Crystal record: ZnAu2F8 (C2/m)

ZnAu2F8 was derived from MgAu2F8 (C2/m) by replacing Mg by Zn.

Method
We optimised the atoms and lattice with plane-wave r2SCAN+rVV10 in our DFT code, keeping the symmetry. We then ran the hybrid HSE06 (our DFT code) on the result. For comparison we relaxed it with rVV10 (our DFT code).

Computing times, on virtual CPUs of a shared AMD EPYC server
Method | k-points | One run
r2SCAN+rVV10 (our DFT code) | 5×5×5 | 50 s on 1 CPU
rVV10 (our DFT code) | 5×5×5 | 31 s on 1 CPU
DSH (VASP) | 3×3×3 | not given
HSE06 (our DFT code) | 3×3×3 | 47 s on 1 CPU
One run is the wall time to compute the 11-atom cell from scratch, at fixed geometry with those k-points, plus any analysis of its bands, orbitals and charges, which differs between methods. One run of DSH (VASP) leaves out the run for its permittivity.

Structure
The crystal is monoclinic (C2/m). Its primitive cell in fractional coordinates:
a, b, c = 5.496, 5.496, 5.262 Å; α, β, γ = 99.3°, 99.3°, 71.45°
F 0.1254 0.1254 0.7338
F 0.8746 0.8746 0.2662
F 0.4394 0.4394 0.2513
F 0.5606 0.5606 0.7487
F 0.9523 0.3468 0.2388
F 0.0477 0.6532 0.7612
F 0.6532 0.0477 0.7612
F 0.3468 0.9523 0.2388
Zn 0 0 0
Au 0.3456 0.3456 0.7423
Au 0.6544 0.6544 0.2577

Zn has 6 F at 1.96 to 2.07 Å; Au has 4 F at 1.91 to 1.96 Å.

Stability
At 0 K, r2SCAN+rVV10 finds a vibration that is very soft or unstable.

Properties
Method | Band gap (eV) | Formation energy (eV/atom) | Volume per atom (Å³) | Highest TO phonon at Γ (cm⁻¹)
r2SCAN+rVV10 | 1.95 | −1.575 | 13.43 | 609
HSE06 | 3.53 | n/a | n/a | n/a
rVV10 | 1.35 | −1.474 | 14.15 | 564

In r2SCAN+rVV10 the gap is nearly direct; the valence edge is mainly F p and Au d; the conduction edge is mainly Au d and F p. The hybrid DSH in the program VASP disagrees on the band gap, giving 5.80 eV. BEEF-vdW in the program VASP disagrees on the volume per atom, giving 15.46 Å³.